Relaxed structures: MgCu2O3

A uniaxial stress strained MgCu2O3 along [100]. Positive strain is tensile. The atoms and the rest of the lattice relaxed, so that the only stress is the imposed one.

MgCu2O3 (Pmmn), relaxed in optPBE-vdW (VASP):
{"group": "Pmmn", "origin": 2, "cell": {"a": 4.089, "b": 9.486, "c": 3.221}, "sites": [["Cu", "4e", 0.25, 0.5864, 0.8405], ["Mg", "2a", 0.25, 0.25, 0.6134], ["O", "2b", 0.25, 0.75, 0.4878], ["O", "4e", 0.25, 0.0983, 0.1084]]}

MgCu2O3 (Pmmn), -1% uniaxial strain along [100], relaxed in r2SCAN (VASP):
{"group": "Pmmn", "origin": 2, "cell": {"a": 3.987, "b": 9.379, "c": 3.173}, "sites": [["Cu", "4e", 0.25, 0.5869, 0.8385], ["Mg", "2a", 0.25, 0.25, 0.6205], ["O", "2b", 0.25, 0.75, 0.4792], ["O", "4e", 0.25, 0.0971, 0.1155]]}

MgCu2O3 (Pmmn), -1% uniaxial strain along [100], relaxed in PBEsol (VASP):
{"group": "Pmmn", "origin": 2, "cell": {"a": 3.983, "b": 9.35, "c": 3.19}, "sites": [["Cu", "4e", 0.25, 0.5864, 0.8366], ["Mg", "2a", 0.25, 0.25, 0.6241], ["O", "2b", 0.25, 0.75, 0.4862], ["O", "4e", 0.25, 0.0962, 0.1156]]}

MgCu2O3 (Pmmn), -1% uniaxial strain along [100], relaxed in optPBE-vdW (VASP):
{"group": "Pmmn", "origin": 2, "cell": {"a": 4.048, "b": 9.517, "c": 3.233}, "sites": [["Cu", "4e", 0.25, 0.5864, 0.8392], ["Mg", "2a", 0.25, 0.25, 0.6158], ["O", "2b", 0.25, 0.75, 0.4879], ["O", "4e", 0.25, 0.0982, 0.108]]}

MgCu2O3 (Pmmn), -0.5% uniaxial strain along [100], relaxed in r2SCAN (VASP):
{"group": "Pmmn", "origin": 2, "cell": {"a": 4.007, "b": 9.348, "c": 3.168}, "sites": [["Cu", "4e", 0.25, 0.5869, 0.8383], ["Mg", "2a", 0.25, 0.25, 0.6209], ["O", "2b", 0.25, 0.75, 0.4772], ["O", "4e", 0.25, 0.097, 0.1171]]}

MgCu2O3 (Pmmn), -0.5% uniaxial strain along [100], relaxed in PBEsol (VASP):
{"group": "Pmmn", "origin": 2, "cell": {"a": 4.003, "b": 9.332, "c": 3.183}, "sites": [["Cu", "4e", 0.25, 0.5864, 0.8371], ["Mg", "2a", 0.25, 0.25, 0.6229], ["O", "2b", 0.25, 0.75, 0.4856], ["O", "4e", 0.25, 0.0963, 0.116]]}

MgCu2O3 (Pmmn), -0.5% uniaxial strain along [100], relaxed in optPBE-vdW (VASP):
{"group": "Pmmn", "origin": 2, "cell": {"a": 4.069, "b": 9.501, "c": 3.227}, "sites": [["Cu", "4e", 0.25, 0.5864, 0.8399], ["Mg", "2a", 0.25, 0.25, 0.6145], ["O", "2b", 0.25, 0.75, 0.4878], ["O", "4e", 0.25, 0.0983, 0.1082]]}

MgCu2O3 (Pmmn), +0.5% uniaxial strain along [100], relaxed in r2SCAN (VASP):
{"group": "Pmmn", "origin": 2, "cell": {"a": 4.047, "b": 9.315, "c": 3.157}, "sites": [["Cu", "4e", 0.25, 0.5869, 0.8387], ["Mg", "2a", 0.25, 0.25, 0.6196], ["O", "2b", 0.25, 0.75, 0.4762], ["O", "4e", 0.25, 0.097, 0.118]]}

MgCu2O3 (Pmmn), +0.5% uniaxial strain along [100], relaxed in PBEsol (VASP):
{"group": "Pmmn", "origin": 2, "cell": {"a": 4.044, "b": 9.299, "c": 3.171}, "sites": [["Cu", "4e", 0.25, 0.5864, 0.838], ["Mg", "2a", 0.25, 0.25, 0.621], ["O", "2b", 0.25, 0.75, 0.4846], ["O", "4e", 0.25, 0.0963, 0.1167]]}

MgCu2O3 (Pmmn), +0.5% uniaxial strain along [100], relaxed in optPBE-vdW (VASP):
{"group": "Pmmn", "origin": 2, "cell": {"a": 4.11, "b": 9.47, "c": 3.216}, "sites": [["Cu", "4e", 0.25, 0.5864, 0.8409], ["Mg", "2a", 0.25, 0.25, 0.6124], ["O", "2b", 0.25, 0.75, 0.4876], ["O", "4e", 0.25, 0.0984, 0.1086]]}

MgCu2O3 (Pmmn), +1% uniaxial strain along [100], relaxed in r2SCAN (VASP):
{"group": "Pmmn", "origin": 2, "cell": {"a": 4.067, "b": 9.299, "c": 3.152}, "sites": [["Cu", "4e", 0.25, 0.5869, 0.8389], ["Mg", "2a", 0.25, 0.25, 0.619], ["O", "2b", 0.25, 0.75, 0.4758], ["O", "4e", 0.25, 0.0971, 0.1183]]}

MgCu2O3 (Pmmn), +1% uniaxial strain along [100], relaxed in PBEsol (VASP):
{"group": "Pmmn", "origin": 2, "cell": {"a": 4.064, "b": 9.284, "c": 3.165}, "sites": [["Cu", "4e", 0.25, 0.5864, 0.8383], ["Mg", "2a", 0.25, 0.25, 0.6201], ["O", "2b", 0.25, 0.75, 0.4841], ["O", "4e", 0.25, 0.0964, 0.1171]]}

MgCu2O3 (Pmmn), +1% uniaxial strain along [100], relaxed in optPBE-vdW (VASP):
{"group": "Pmmn", "origin": 2, "cell": {"a": 4.13, "b": 9.454, "c": 3.211}, "sites": [["Cu", "4e", 0.25, 0.5864, 0.8414], ["Mg", "2a", 0.25, 0.25, 0.6116], ["O", "2b", 0.25, 0.75, 0.4875], ["O", "4e", 0.25, 0.0984, 0.1088]]}

MgCu2O3 (Pmmn), +1% uniaxial strain along [100], other dimensions held, relaxed in r2SCAN (VASP):
{"group": "Pmmn", "origin": 2, "cell": {"a": 4.067, "b": 9.33, "c": 3.163}, "sites": [["Cu", "4e", 0.25, 0.587, 0.8408], ["Mg", "2a", 0.25, 0.25, 0.6164], ["O", "2b", 0.25, 0.75, 0.4804], ["O", "4e", 0.25, 0.0972, 0.1155]]}

MgCu2O3 (Pmmn), +1% uniaxial strain along [100], other dimensions held, relaxed in PBEsol (VASP):
{"group": "Pmmn", "origin": 2, "cell": {"a": 4.064, "b": 9.315, "c": 3.177}, "sites": [["Cu", "4e", 0.25, 0.5865, 0.8409], ["Mg", "2a", 0.25, 0.25, 0.6169], ["O", "2b", 0.25, 0.75, 0.4896], ["O", "4e", 0.25, 0.0966, 0.1136]]}

MgCu2O3 (Pmmn), +1% uniaxial strain along [100], other dimensions held, relaxed in optPBE-vdW (VASP):
{"group": "Pmmn", "origin": 2, "cell": {"a": 4.13, "b": 9.485, "c": 3.221}, "sites": [["Cu", "4e", 0.25, 0.5865, 0.8433], ["Mg", "2a", 0.25, 0.25, 0.6087], ["O", "2b", 0.25, 0.75, 0.4919], ["O", "4e", 0.25, 0.0986, 0.1059]]}
